Relaxed structures: Au3Cd

In Au3Cd, every Cd atom was replaced by Si, Ge or Sn. Each began in the structure of Au3Cd, and the atoms and the lattice relaxed within its symmetry.

Au3Si (Fm-3m), unstable to distortion according to a learned potential, relaxed in PBEsol (GPAW):
{"group": "Fm-3m", "cell": {"a": 6.478}, "sites": [["Au", "4a", 0, 0, 0], ["Au", "8c", 0.25, 0.25, 0.25], ["Si", "4b", 0, 0, 0.5]]}

Au3Ge (Fm-3m), unstable to distortion according to a learned potential, relaxed in r2SCAN (VASP):
{"group": "Fm-3m", "cell": {"a": 6.587}, "sites": [["Au", "4a", 0, 0, 0], ["Au", "8c", 0.25, 0.25, 0.25], ["Ge", "4b", 0, 0, 0.5]]}

Au3Ge (Fm-3m), unstable to distortion according to a learned potential, relaxed in PBEsol (GPAW):
{"group": "Fm-3m", "cell": {"a": 6.548}, "sites": [["Au", "4a", 0, 0, 0], ["Au", "8c", 0.25, 0.25, 0.25], ["Ge", "4b", 0, 0, 0.5]]}

Au3Sn (Fm-3m), unstable to distortion according to a learned potential, relaxed in PBEsol (GPAW):
{"group": "Fm-3m", "cell": {"a": 6.707}, "sites": [["Au", "4a", 0, 0, 0], ["Au", "8c", 0.25, 0.25, 0.25], ["Sn", "4b", 0, 0, 0.5]]}

Au3Ge (Fm-3m), held on the lattice of Au3Cd, relaxed in r2SCAN (VASP):
{"group": "Fm-3m", "cell": {"a": 6.632}, "sites": [["Au", "4a", 0, 0, 0], ["Au", "8c", 0.25, 0.25, 0.25], ["Ge", "4b", 0, 0, 0.5]]}

Au3Ge (Fm-3m), held on the lattice of Au3Cd, relaxed in PBEsol (GPAW):
{"group": "Fm-3m", "cell": {"a": 6.574}, "sites": [["Au", "4a", 0, 0, 0], ["Au", "8c", 0.25, 0.25, 0.25], ["Ge", "4b", 0, 0, 0.5]]}
